Computed properties of Sr3Ga2SnPb (Imm2)

Sr3Ga2SnPb was derived from Sr3Al2SnGe (Imm2) by replacing Al by Ga, then replacing Ge by Pb.

The geometry is from r2SCAN (our DFT code, 500 eV cutoff) under symmetry constraints. Values from the hybrid HSE06 (our DFT code) and PBEsol (our DFT code) follow a separate relaxation.

Computing times, on virtual CPUs of a shared AMD EPYC server
Method | k-points | One run
r2SCAN (our DFT code) | 8×8×8 | 2.6 min on 1 CPU
PBEsol (our DFT code) | 8×8×8 | 90 s on 1 CPU
r2SCAN+SOC (our DFT code) | 8×8×8 | 2.9 min on 2 CPUs
MS-PBEl (VASP) | 8×8×8 | not given
HSE06 (our DFT code) | 7×7×7 | 72 s on 8 CPUs
One run is the wall time to compute the 7-atom cell from scratch, at fixed geometry with those k-points, plus any analysis of its bands, orbitals and charges, which differs between methods.

HSE06 tends to make a metal's bands too wide and its moments too large, so a GGA is often nearer to measurement. The density of states is a broadened average over interpolated bands, and can be 20% or more from the value at the Fermi level itself.

The crystal is orthorhombic (Imm2). Its primitive cell in fractional coordinates:
a, b, c = 4.501, 4.948, 10.425 Å; α, β, γ = 103.73°, 102.47°, 90°
Ga 0.8792 0.3792 0.7585
Ga 0.757 0.257 0.514
Pb 0.4614 0.4614 0.9228
Sr 0.9995 0.9995 0.999
Sr 0.6396 0.6396 0.2792
Sr 0.3185 0.8185 0.637
Sn 0.1788 0.1788 0.3576

Property | Method and value
Formation energy (eV/atom) | r2SCAN gives −0.688, HSE06 gives −0.614, PBEsol gives −0.590
Volume per atom (Å³) | r2SCAN gives 31.41, HSE06 gives 31.65, PBEsol gives 30.46
Bulk modulus (GPa) | HSE06 gives 37, PBEsol gives 38
Density of states at E_F (states/eV per atom) | r2SCAN gives 0.28, HSE06 gives 0.25, PBEsol gives 0.31
Shear modulus (GPa) | HSE06 gives 27, PBEsol gives 26
Debye temperature from elasticity (K) | HSE06 gives 229, PBEsol gives 224

It has no band gap in r2SCAN. It has none in HSE06 either.

At 0 K, r2SCAN finds no imaginary vibration at the zone centre, though the machine-learned potential PET-OMAD-S finds it unstable, with imaginary vibration in a supercell of 56 atoms (down to 40i cm⁻¹).